Monoclinic LuAgS2 from first principles

This crystal was built from ScAgS2 (C2) by replacing Sc by Lu.

The geometry is from r2SCAN (our DFT code, 500 eV cutoff) under symmetry constraints. Single-point runs followed with the hybrid HSE06 (VASP).

Computing times, on virtual CPUs of a shared AMD EPYC server
Method | k-points | One run
r2SCAN (our DFT code) | 8×8×4 | 53 s on 1 CPU
mBJ (VASP) | 8×8×4 | not given
PBE0 (our DFT code) | 5×5×3 | 60 s on 1 CPU
HSE06 (VASP) | 5×5×3 | not given
HSE06+BSE (VASP) | 9×9×5 | not given
One run is the wall time to compute the 4-atom cell from scratch, at fixed geometry with those k-points, plus any analysis of its bands, orbitals and charges, which differs between methods. The time of a method with +BSE in its name includes its semilocal bands and screening, but not the run whose gap it borrows.

The formation energy's elemental references include the S8 molecule. For the thermal conductivity, force constants were fitted to randomly displaced supercells, with k-meshes of their own, for the phonons' Boltzmann equation with three-phonon, four-phonon and isotope scattering. The crystal is perfect, ordered and at its 0 K volume, and conduction and scattering by electrons are left out. With r2SCAN or PBEsol, half of about 90 measured crystals came within a fifth and nine in ten within a factor of 2, not counting the softest and most anharmonic, for which no value is given. Heat that tunnels between modes is added, by Wigner's formula. A learned potential lacks long-range dipole forces, and is typically 10 to 25% from DFT.

The crystal is monoclinic, C2 (No. 5), with a = 6.684 Å, b = 3.951 Å, c = 6.545 Å, β = 99.5°. Its sites are S 4c (0.300, 0.193, 0.273); Lu 2b (0, 0.197, 1/2); Ag 2a (0, 0.965, 0).

Band gap (eV): r2SCAN gives 1.65, HSE06 gives 2.29
Formation energy (eV/atom): r2SCAN gives −1.530
Volume per atom (Å³): r2SCAN gives 21.30
Mean lattice thermal conductivity at 300 K (W/(m K)): r2SCAN gives 1.07

In r2SCAN the gap is indirect; the valence edge is mainly S p and Ag d. The machine-learned potential PET-OMat-S+D3(BJ) disagrees on the mean lattice thermal conductivity at 300 K, giving 1.79 W/(m K). PBEsol in our DFT code disagrees on the mean lattice thermal conductivity at 300 K, giving 1.45 W/(m K). Excitons were added by the Bethe-Salpeter equation (HSE06+BSE, in VASP), on r2SCAN bands moved rigidly to the gap of HSE06. The equation's k-mesh and limited bands can put its refractive index 5% off, or 10% near the absorption edge. HSE06's gap is often 1 to 3 eV too narrow in a wide-gap crystal, and about 1 eV in a thin film, which puts the excitons too low by as much, and an index up to 15% too high. In HSE06+BSE, the mean refractive index at 589 nm is 2.93.

A sample of this composition has been made, with a cell that fits Fm-3m (Ballestracci, 1966).

At 0 K, r2SCAN finds no imaginary vibration at the zone centre.